Relaxed structures: Ti6Al2N

One point defect at a time was put into Ti6Al2N: Al vacancy; Ti vacancy. The perfect cell has 36 atoms. Its lattice was held, and the atoms relaxed.

Ti6Al2N (Fm-3m), relaxed in r2SCAN+D3(BJ)-ATM:
{"group": "Fm-3m", "cell": {"a": 8.131}, "sites": [["Al", "8c", 0.25, 0.25, 0.25], ["N", "4a", 0, 0, 0], ["Ti", "24e", 0, 0, 0.2559]]}

A neutral Al vacancy in Ti6Al2N (Fm-3m), 36-atom cell, relaxed in r2SCAN:
{"group": "P-43m", "cell": {"a": 8.161}, "sites": [["Al", "1a", 0, 0, 0], ["Al", "3c", 0, 0.5, 0.5], ["Al", "3d", 0, 0, 0.5], ["N", "4e", 0.2537, 0.2537, 0.2537], ["Ti", "12i", 0.0047, 0.2487, 0.7513], ["Ti", "12i", 0.2445, 0.2445, 0.5043]]}

A neutral Al vacancy in Ti6Al2N (Fm-3m), 36-atom cell, relaxed in PBEsol:
{"group": "P-43m", "cell": {"a": 8.103}, "sites": [["Al", "1a", 0, 0, 0], ["Al", "3c", 0, 0.5, 0.5], ["Al", "3d", 0, 0, 0.5], ["N", "4e", 0.2517, 0.2517, 0.2517], ["Ti", "12i", 0.0054, 0.2495, 0.7505], ["Ti", "12i", 0.2468, 0.2468, 0.5033]]}

A neutral Al vacancy in Ti6Al2N (Fm-3m), 36-atom cell, relaxed in r2SCAN+D3(BJ)-ATM:
{"group": "P-43m", "cell": {"a": 8.131}, "sites": [["Al", "1a", 0, 0, 0], ["Al", "3c", 0, 0.5, 0.5], ["Al", "3d", 0, 0, 0.5], ["N", "4e", 0.2535, 0.2535, 0.2535], ["Ti", "12i", 0.005, 0.2487, 0.7513], ["Ti", "12i", 0.2449, 0.2449, 0.5044]]}

A neutral Ti vacancy in Ti6Al2N (Fm-3m), 36-atom cell, relaxed in r2SCAN:
{"group": "P4mm", "cell": {"a": 8.161, "c": 8.161}, "sites": [["Al", "4d", 0.2476, 0.2476, 0.7496], ["Al", "4d", 0.2555, 0.2555, 0.2493], ["N", "1a", 0, 0, 0.9815], ["N", "1b", 0.5, 0.5, 0.9999], ["N", "2c", 0, 0.5, 0.5007], ["Ti", "1a", 0, 0, 0.7303], ["Ti", "1b", 0.5, 0.5, 0.2535], ["Ti", "1b", 0.5, 0.5, 0.7448], ["Ti", "2c", 0, 0.5, 0.2426], ["Ti", "2c", 0, 0.5, 0.7602], ["Ti", "4e", 0, 0.247, 0.0128], ["Ti", "4e", 0, 0.2495, 0.4937], ["Ti", "4f", 0.2435, 0.5, 0.9998], ["Ti", "4f", 0.256, 0.5, 0.5016]]}

A neutral Ti vacancy in Ti6Al2N (Fm-3m), 36-atom cell, relaxed in PBEsol:
{"group": "P4mm", "cell": {"a": 8.103, "c": 8.103}, "sites": [["Al", "4d", 0.247, 0.247, 0.7498], ["Al", "4d", 0.2555, 0.2555, 0.2492], ["N", "1a", 0, 0, 0.9842], ["N", "1b", 0.5, 0.5, 0.001], ["N", "2c", 0, 0.5, 0.5009], ["Ti", "1a", 0, 0, 0.731], ["Ti", "1b", 0.5, 0.5, 0.2541], ["Ti", "1b", 0.5, 0.5, 0.7462], ["Ti", "2c", 0, 0.5, 0.2438], ["Ti", "2c", 0, 0.5, 0.7591], ["Ti", "4e", 0, 0.2471, 0.0127], ["Ti", "4e", 0, 0.2485, 0.4925], ["Ti", "4f", 0.2435, 0.5, 0.9991], ["Ti", "4f", 0.2554, 0.5, 0.5019]]}

A neutral Ti vacancy in Ti6Al2N (Fm-3m), 36-atom cell, relaxed in r2SCAN+D3(BJ)-ATM:
{"group": "P4mm", "cell": {"a": 8.131, "c": 8.131}, "sites": [["Al", "4d", 0.2474, 0.2474, 0.7496], ["Al", "4d", 0.2555, 0.2555, 0.2494], ["N", "1a", 0, 0, 0.9819], ["N", "1b", 0.5, 0.5, 0], ["N", "2c", 0, 0.5, 0.5009], ["Ti", "1a", 0, 0, 0.7302], ["Ti", "1b", 0.5, 0.5, 0.254], ["Ti", "1b", 0.5, 0.5, 0.7446], ["Ti", "2c", 0, 0.5, 0.2425], ["Ti", "2c", 0, 0.5, 0.7604], ["Ti", "4e", 0, 0.2472, 0.0132], ["Ti", "4e", 0, 0.2488, 0.4929], ["Ti", "4f", 0.2434, 0.5, 0.9997], ["Ti", "4f", 0.256, 0.5, 0.5018]]}
